Relaxed structures: Ti5Ge3

The amount of V in Ti5Ge3 was varied, by putting it in place of one Ti atom (8-fold site) in cells of 32 and 16 atoms. In each cell the atoms and the lattice relaxed.

V substituting for Ti (8-fold site) in Ti5Ge3 (P63/mcm), 5% V, relaxed in PBEsol (GPAW):
{"group": "P312", "cell": {"a": 7.486, "c": 10.263}, "sites": [["Ge", "6l", 0.0005, 0.3906, 0.6257], ["Ge", "6l", 0.0022, 0.3924, 0.1225], ["Ti", "1d", "1/3", "2/3", 0.5], ["Ti", "1e", "2/3", "1/3", 0], ["Ti", "1f", "2/3", "1/3", 0.5], ["Ti", "2h", "1/3", "2/3", 0.2466], ["Ti", "2i", "2/3", "1/3", 0.249], ["Ti", "6l", 0.2498, 0.0006, 0.8755], ["Ti", "6l", 0.2498, 0, 0.3746], ["V", "1c", "1/3", "2/3", 0]]}

V substituting for Ti (8-fold site) in Ti5Ge3 (P63/mcm), 10% V, relaxed in PBEsol (GPAW):
{"group": "P312", "cell": {"a": 7.473, "c": 5.109}, "sites": [["Ge", "6l", 0.3928, 0.0028, 0.2537], ["Ti", "1c", "1/3", "2/3", 0], ["Ti", "1d", "1/3", "2/3", 0.5], ["Ti", "1e", "2/3", "1/3", 0], ["Ti", "6l", 0.0006, 0.2497, 0.7498], ["V", "1f", "2/3", "1/3", 0.5]]}
